Magnetic moments of BaNiC2O6 (C2/m)

The starting structure is that of BaMgC2O6 (R-3m), with Mg replaced by Ni.

Method
VASP relaxed the atoms and the lattice in PBE+U, with PBE PAW potentials (C, O, Ni_pv, Ba_sv_GW), a 520 eV cutoff, Gaussian smearing of 0.05 eV, U = 6.2 eV on Ni d and 5×4×3 k-points along the computed cell's own vectors. r2SCAN was run once at that geometry, with no U, from the same starting spins. The spins are collinear and spin–orbit coupling is left out, so no moment has an orbital part. An atom's moment is the part within a sphere round it, so the atoms' moments needn't add up to the cell's. In a test, such moments on V to Ni lay typically 0.2 to 0.4 μB from measured ordered moments. In a test, a search of spin orders like the one below ended with antiparallel spins for three in four known antiferromagnets, and with parallel ones for seven in eight ferromagnets.

Computing times, on virtual CPUs of a shared server
Method | k-points | Work | Runs | Total CPU time
PBE+U (VASP) | 5×4×3 | 1 cell of 20 atoms, relaxed | 8 | 2.7 h
r2SCAN (VASP) | 5×4×3 | 1 cell of 20 atoms, fixed geometry | 1 | 47 min
A total includes any relaxation, mostly from another method's geometry, and further runs for band edges, spin states, other properties or references, whose cells and meshes can differ.

A machine-learned potential finds that the relaxed structure, once disturbed, distorts and gains about 10 meV per atom or more. The relaxed crystal lies within 0.1 Å of the higher symmetry R-3m. In a test of crystals so near a higher symmetry, about one in twenty had stopped over 1 meV per atom short of its minimum. The PBE+U formation energy is against the pure elements, each relaxed by the same method but with no U on Ni. It includes the fitted corrections of Wang et al. (2021) that the Materials Project uses: −0.687 eV for each O and −2.541 eV for each Ni. In a test on known compounds, such values lay typically 0.05 eV per atom from measured enthalpies, and over 0.18 in one case of ten. It doesn't show whether the crystal is stable against other compounds.

Structure
The crystal is monoclinic (C2/m). Its 20-atom cell in POSCAR format:
BaNiC2O6
1.0
2.5253 -4.3739 0
2.5183 1.4539 5.6373
-5.0559 -2.919 5.6489
C O Ni Ba
4 12 2 2
Direct
0 0.5205 0.7596
0.5 0.9795 0.7404
0.5 0.0205 0.2596
0 0.4795 0.2404
0.7778 0.4402 0.8304
0 0.6614 0.6078
0.2778 0.0598 0.6696
0.7222 0.0598 0.6696
0.5 0.8386 0.8922
0.2222 0.4402 0.8304
0.2778 0.9402 0.3304
0.5 0.1614 0.1078
0.7778 0.5598 0.1696
0.2222 0.5598 0.1696
0 0.3386 0.3922
0.7222 0.9402 0.3304
0.5 0.5 0
0 0 0.5
0 0 0
0.5 0.5 0.5

Spin moments in μB, in the same order of atoms:
PBE+U: 0.00 0.00 0.00 0.00 0.02 −0.01 −0.02 −0.02 0.01 0.02 −0.02 0.01 0.02 0.02 −0.01 −0.02 1.83 −1.83 0.00 0.00
r2SCAN: 0.01 −0.01 −0.01 0.01 0.02 −0.02 −0.02 −0.02 0.02 0.02 −0.02 0.02 0.02 0.02 −0.02 −0.02 1.73 −1.73 0.00 0.00

Results
Net spin moment of the 20-atom cell: PBE+U gives 0.00 μB, r2SCAN gives 0.00 μB
Formation energy: PBE+U gives −2.151 eV/atom
Volume: PBE+U gives 12.46 Å³ per atom

In PBE+U the state given has antiparallel spins that cancel, and a gap at the computed k-points. Its spins started with sizes of 3 μB on Ni. The cell was doubled to hold this order. The crystal was first relaxed from a start with parallel spins, and two other patterns of signs were then tried at that geometry. The lower lay 8 meV per atom of Ni below the first state, so it was relaxed in its turn and is the one given. The first had parallel spins, with a net moment of 4.00 μB for this cell. So small a difference leaves the true order open. The relaxation kept the symmetry of the atoms and their starting spins. Any distortions of under 0.02 Å were then averaged out. The crystal started in the space group R-3m and ended in C2/m. That change may belong to this one state at 0 K, and need not be seen in a sample.